RbTlF2 (Pmma)

This crystal was modelled from TlF (Pbcm) by relaxing it anew from a structure of space group Cmcm, then making a 4 + 4 superlattice of Tl and Rb (010) planes.

VASP relaxed the cell in r2SCAN+rVV10, with PBE PAW potentials (F, Rb_sv, Tl_d), a 520 eV cutoff, Gaussian smearing of 0.02 eV. That geometry also served for the hybrid HSE06 (VASP). A copy was also relaxed with rev-vdW-DF2 (Quantum ESPRESSO).

Computing times, on virtual CPUs of a shared Intel Xeon server
Method | k-points | One run
r2SCAN+rVV10 (VASP) | 7×7×1 | not given
rev-vdW-DF2 (Quantum ESPRESSO) | 7×7×1 | 4.9 min on 8 CPUs
OFR2 (VASP) | 7×7×1 | not given
HSE06 (VASP) | 4×4×1 | not given
One run is the wall time to compute the 16-atom cell from scratch, at fixed geometry with those k-points, plus any analysis of its bands, orbitals and charges, which differs between methods.

A machine-learned potential finds that this structure, once disturbed, distorts and gains at least 35 meV per atom. Spin-orbit coupling is left out of the properties listed below, though the crystal holds Tl.

Property | Method and value
Band gap (eV) | r2SCAN+rVV10 gives 2.16, HSE06 gives 2.70, rev-vdW-DF2 gives 2.27
Formation energy (eV/atom) | r2SCAN+rVV10 gives −2.365, rev-vdW-DF2 gives −2.233
Volume per atom (Å³) | r2SCAN+rVV10 gives 21.53, rev-vdW-DF2 gives 22.78
Harmonic-mean electron mass (m_e) | r2SCAN+rVV10 gives 0.507

In r2SCAN+rVV10 the gap is direct in this ordered cell; the valence edge is mainly Tl s and F p; the conduction edge is mainly Tl p.

The crystal is orthorhombic (Pmma). Its primitive cell in POSCAR format:
RbTlF2
1.0
0 -3.6569 0
-4.0204 0 0
0 0 -23.4291
F Rb Tl
8 4 4
Direct
0 0.25 0.8089
0 0.25 0.3378
0.5 0.25 0.0816
0.5 0.25 0.5738
0.5 0.75 0.9262
0.5 0.75 0.4184
0 0.75 0.1622
0 0.75 0.6911
0 0.25 0.9274
0.5 0.25 0.6919
0.5 0.75 0.8081
0 0.75 0.5726
0 0.25 0.4415
0.5 0.25 0.1854
0.5 0.75 0.3146
0 0.75 0.0585